Relaxed structures: LiAlZr2O6

In LiAlZr2O6, every Zr atom was replaced by Ti, Sn, Hf or Pb. Each began in the structure of LiAlZr2O6, and the atoms and the lattice relaxed within its symmetry.

LiAlZr2O6 (P4/mmm), unstable to distortion according to a learned potential, relaxed in r2SCAN (VASP):
{"group": "P4/mmm", "cell": {"a": 4.025, "c": 8.14}, "sites": [["Al", "1d", 0.5, 0.5, 0.5], ["Li", "1c", 0.5, 0.5, 0], ["O", "1a", 0, 0, 0], ["O", "1b", 0, 0, 0.5], ["O", "4i", 0, 0.5, 0.3082], ["Zr", "2g", 0, 0, 0.2587]]}

LiAlZr2O6 (P4/mmm), unstable to distortion according to a learned potential, relaxed in PBEsol (SIESTA):
{"group": "P4/mmm", "cell": {"a": 4.009, "c": 8.132}, "sites": [["Al", "1d", 0.5, 0.5, 0.5], ["Li", "1c", 0.5, 0.5, 0], ["O", "1a", 0, 0, 0], ["O", "1b", 0, 0, 0.5], ["O", "4i", 0, 0.5, 0.3068], ["Zr", "2g", 0, 0, 0.2568]]}

LiAlTi2O6 (P4/mmm), unstable to distortion according to a learned potential, relaxed in r2SCAN (VASP):
{"group": "P4/mmm", "cell": {"a": 3.813, "c": 7.493}, "sites": [["Al", "1d", 0.5, 0.5, 0.5], ["Li", "1c", 0.5, 0.5, 0], ["O", "1a", 0, 0, 0], ["O", "1b", 0, 0, 0.5], ["O", "4i", 0, 0.5, 0.297], ["Ti", "2g", 0, 0, 0.2564]]}

LiAlTi2O6 (P4/mmm), unstable to distortion according to a learned potential, relaxed in PBEsol (SIESTA):
{"group": "P4/mmm", "cell": {"a": 3.806, "c": 7.475}, "sites": [["Al", "1d", 0.5, 0.5, 0.5], ["Li", "1c", 0.5, 0.5, 0], ["O", "1a", 0, 0, 0], ["O", "1b", 0, 0, 0.5], ["O", "4i", 0, 0.5, 0.2951], ["Ti", "2g", 0, 0, 0.2556]]}

LiAlSn2O6 (P4/mmm), unstable to distortion according to a learned potential, relaxed in r2SCAN (VASP):
{"group": "P4/mmm", "cell": {"a": 3.952, "c": 7.933}, "sites": [["Al", "1d", 0.5, 0.5, 0.5], ["Li", "1c", 0.5, 0.5, 0], ["O", "1a", 0, 0, 0], ["O", "1b", 0, 0, 0.5], ["O", "4i", 0, 0.5, 0.2993], ["Sn", "2g", 0, 0, 0.2537]]}

LiAlSn2O6 (P4/mmm), unstable to distortion according to a learned potential, relaxed in PBEsol (SIESTA):
{"group": "P4/mmm", "cell": {"a": 3.968, "c": 8.074}, "sites": [["Al", "1d", 0.5, 0.5, 0.5], ["Li", "1c", 0.5, 0.5, 0], ["O", "1a", 0, 0, 0], ["O", "1b", 0, 0, 0.5], ["O", "4i", 0, 0.5, 0.3081], ["Sn", "2g", 0, 0, 0.2529]]}

LiAlPb2O6 (P4/mmm), unstable to distortion according to a learned potential, relaxed in r2SCAN (VASP):
{"group": "P4/mmm", "cell": {"a": 4.061, "c": 8.621}, "sites": [["Al", "1d", 0.5, 0.5, 0.5], ["Li", "1c", 0.5, 0.5, 0], ["O", "1a", 0, 0, 0], ["O", "1b", 0, 0, 0.5], ["O", "4i", 0, 0.5, 0.333], ["Pb", "2g", 0, 0, 0.2553]]}

LiAlTi2O6 (P4/mmm), held on the lattice of LiAlZr2O6, relaxed in PBE (VASP):
{"group": "P4/mmm", "cell": {"a": 4.056, "c": 8.185}, "sites": [["Al", "1d", 0.5, 0.5, 0.5], ["Li", "1c", 0.5, 0.5, 0], ["O", "1a", 0, 0, 0], ["O", "1b", 0, 0, 0.5], ["O", "4i", 0, 0.5, 0.3057], ["Ti", "2g", 0, 0, 0.2706]]}

LiAlTi2O6 (P4/mmm), held on the lattice of LiAlZr2O6, relaxed in r2SCAN (VASP):
{"group": "P4/mmm", "cell": {"a": 4.025, "c": 8.141}, "sites": [["Al", "1d", 0.5, 0.5, 0.5], ["Li", "1c", 0.5, 0.5, 0], ["O", "1a", 0, 0, 0], ["O", "1b", 0, 0, 0.5], ["O", "4i", 0, 0.5, 0.3081], ["Ti", "2g", 0, 0, 0.2704]]}

LiAlTi2O6 (P4/mmm), held on the lattice of LiAlZr2O6, relaxed in PBEsol (SIESTA):
{"group": "P4/mmm", "cell": {"a": 4.009, "c": 8.133}, "sites": [["Al", "1d", 0.5, 0.5, 0.5], ["Li", "1c", 0.5, 0.5, 0], ["O", "1a", 0, 0, 0], ["O", "1b", 0, 0, 0.5], ["O", "4i", 0, 0.5, 0.3061], ["Ti", "2g", 0, 0, 0.2698]]}
